Tetragonal Sc3ZrPt2 from first principles

This crystal was modelled from Sc3ZrPd2 (P4/mmm) by replacing Pd by Pt.

Method
The geometry is from r2SCAN (500 eV cutoff) under symmetry constraints. Values from the hybrid HSE06, PBEsol and the machine-learned potential MACE-MPA-0 follow a separate relaxation.

Computing times, on virtual CPUs of a shared AMD EPYC server
Method | k-points | One run
r2SCAN | 11×11×3 | 32 s on 1 CPU
PBEsol | 11×11×3 | 18 s on 1 CPU
r2SCAN (second run) | 11×11×3 | 18 s on 1 CPU
HSE06 | 9×9×3 | 28 s on 4 CPUs
MACE-MPA-0 | n/a | under 1 s on 1 CPU
One run is the wall time to compute the 6-atom cell from scratch, at fixed geometry with those k-points, plus any analysis of its bands, orbitals and charges, which differs between methods.

HSE06 tends to make a metal's bands too wide and its moments too large, so a GGA is often nearer to measurement. The density of states is a broadened average over interpolated bands, and can be 20% or more from the value at the Fermi level itself.

Structure
The crystal is tetragonal (P4/mmm). Its primitive cell in JSON:
{"lattice_angstrom": [[3.3328, 0.0, 0.0], [0.0, 3.3328, 0.0], [0.0, 0.0, 10.5731]], "species": ["Sc", "Sc", "Sc", "Zr", "Pt", "Pt"], "fractional": [[0.0, 0.0, 0.0], [0.0, 0.0, 0.2982], [0.0, 0.0, 0.7018], [0.5, 0.5, 0.5], [0.5, 0.5, 0.1485], [0.5, 0.5, 0.8515]]}

Properties
Property | r2SCAN | HSE06 | PBEsol | MACE-MPA-0
Formation energy (eV/atom) | −0.891 | −0.918 | −0.816 | −0.827
Volume per atom (Å³) | 19.57 | 19.69 | 18.94 | 19.56
Bulk modulus (GPa) | n/a | n/a | 110 | 98
Density of states at E_F (states/eV per atom) | 0.78 | 0.65 | 0.82 | n/a
Shear modulus (GPa) | n/a | n/a | 47 | 38
Debye temperature from elasticity (K) | n/a | n/a | 286 | 257

It has no band gap in r2SCAN, and the states at the Fermi level are mainly Sc d and Zr d. It has none in HSE06 either.

Stability
At 0 K, PBEsol finds no imaginary vibration at the zone centre.